Crystal record: CuNiGe3O8 (Cm)

CuNiGe3O8 was built from Ni2Ge3O8 (C2/m) by replacing 50% of the Ni by Cu in an ordered pattern.

How was it computed?
HSE06: hybrid DFT (our DFT code), gave the structure
r2SCAN: meta-GGA DFT (our DFT code), relaxed for itself

Computing times, on virtual CPUs of a shared AMD EPYC server
Method | k-points | One run
HSE06 (our DFT code) | 3×3×3 | 2.8 min on 1 CPU
r2SCAN (our DFT code) | 5×5×5 | 2.7 min on 1 CPU
r2SCAN+rVV10 (our DFT code) | 5×5×5 | 2.4 min on 1 CPU
revPBE0 (our DFT code) | 3×3×3 | 4.6 min on 1 CPU
One run is the wall time to compute the 13-atom cell from scratch, at fixed geometry with those k-points, plus any analysis of its bands, orbitals and charges, which differs between methods. Semilocal runs correct the energies, forces and stresses of HSE06 (our DFT code) and revPBE0 (our DFT code) for a coarse k-mesh, and a single run's time leaves them out.

The HSE06 k-mesh is coarse, which can put its gap about 0.05 eV off. Bulk CuNiGe3O8 was computed with parallel spins. At its relaxed geometry under PBEsol, the lower of two antiparallel starts ends within 15 meV per magnetic atom, so the true order is left open.

Where are the atoms?
The crystal is monoclinic (Cm). Its primitive cell in extended XYZ format, in Å:
13
Lattice="4.8718 -2.8287 -0.0668 4.8718 2.8287 -0.0668 -0.7892 0 4.853" pbc="T T T"
O 0.656 0 1.729
O 8.295 0 2.978
O 3.405 0 2.904
O 5.613 0 1.8
O 5.323 -1.559 4.103
O 3.643 1.536 0.614
O 3.643 -1.536 0.614
O 5.323 1.559 4.103
Cu 2.005 0 4.507
Ni 6.865 0 0.272
Ge 8.941 0 4.712
Ge 4.485 -1.357 2.35
Ge 4.485 1.357 2.35

What is known of its stability?
At 0 K, HSE06 finds no imaginary vibration at the zone centre.

What does the calculation predict?
Property | HSE06 | r2SCAN
Band gap (eV) | 3.56 | 1.14
Formation energy (eV/atom) | −1.474 | −1.487
Spin moment per atom (μB) | 0.23 | 0.23
Volume per atom (Å³) | 10.27 | 10.25

Local-orbital PBEsol+U in the program SIESTA disagrees on the band gap, giving 0.00 eV. SOGGA typically makes a semiconductor's gap 1.2 eV too narrow. SOGGA in the program VASP disagrees on the band gap, giving 0.22 eV. PBEsol+DMFT in the program w2dynamics has no result, as its Monte Carlo chains kept copper's hole in too low an orbital.